Cubic Co4P6N12S from first principles

Co4P6N12S was modelled from Zn4P6N12S (I-43m) by replacing Zn by Co.

How was it computed?
Structure relaxed by HSE06 in the program VASP. Also run on that structure: G0W0@r2SCAN (VASP).

Computing times, on virtual CPUs of a shared AMD EPYC server
Method | k-points | One run
HSE06 (VASP) | 2×2×2 | not given
r2SCAN (VASP) | 4×4×4 | not given
TASK (GPAW) | 4×4×4 | 4.3 min on 8 CPUs
G0W0@r2SCAN (VASP) | 2×2×2 | not given
evGW0@r2SCAN (VASP) | 2×2×2 | not given
One run is the wall time to compute the 23-atom cell from scratch, at fixed geometry with those k-points, plus any analysis of its bands, orbitals and charges, which differs between methods. Semilocal runs correct the energies, forces and stresses of HSE06 (VASP) for a coarse k-mesh, and a single run's time leaves them out.

The G0W0@r2SCAN gap is rough, as its basis and k-mesh aren't fully converged. The formation energy's elemental references include orthorhombic P and the S8 molecule. The HSE06 k-mesh is coarse, which can put its gap about 0.05 eV off. Bulk Co4P6N12S was computed with parallel spins. At its relaxed geometry under PBEsol, one antiparallel start ends about 65 meV per magnetic atom lower, so the moment, gap and stability given are not the ground state's.

Where are the atoms?
The crystal is cubic (I-43m). Its primitive cell in POSCAR format:
Co4P6N12S
1.0
2.3623 -6.6817 0
2.3623 3.3409 -5.7865
2.3623 3.3409 5.7865
N P S Co
12 6 1 4
Direct
0.2823 0.7285 0.7285
0 0.5538 0.2715
0.7177 0.4462 0.4462
0 0.2715 0.5538
0.5538 0.2715 0
0.7285 0.7285 0.2823
0.2715 0.5538 0
0.4462 0.4462 0.7177
0.5538 0 0.2715
0.4462 0.7177 0.4462
0.2715 0 0.5538
0.7285 0.2823 0.7285
0.75 0.25 0.5
0.25 0.5 0.75
0.25 0.75 0.5
0.75 0.5 0.25
0.5 0.25 0.75
0.5 0.75 0.25
0 0 0
0.3346 0 0
0 0.3346 0
0.6654 0.6654 0.6654
0 0 0.3346

What does the calculation predict?
Method | Band gap (eV) | Formation energy (eV/atom) | Spin moment per atom (μB) | Volume per atom (Å³)
HSE06 | 4.03 | −0.712 | 0.52 | 11.91
G0W0@r2SCAN | 3.18 | n/a | n/a | n/a

In VASP, PBEsol gives a band gap of 0.29 eV (while in Quantum ESPRESSO it gives 0.15 eV). The self-consistent evGW0@r2SCAN in the program VASP gives a band gap of 4.39 eV. Local-orbital LDA in the program SIESTA disagrees on the band gap, giving 0.00 eV. PBEsol in the program Quantum ESPRESSO disagrees on the band gap, giving 0.15 eV.

What is known of its stability?
At 0 K, the machine-learned potential PET-OMat-S finds no imaginary vibration at the zone centre.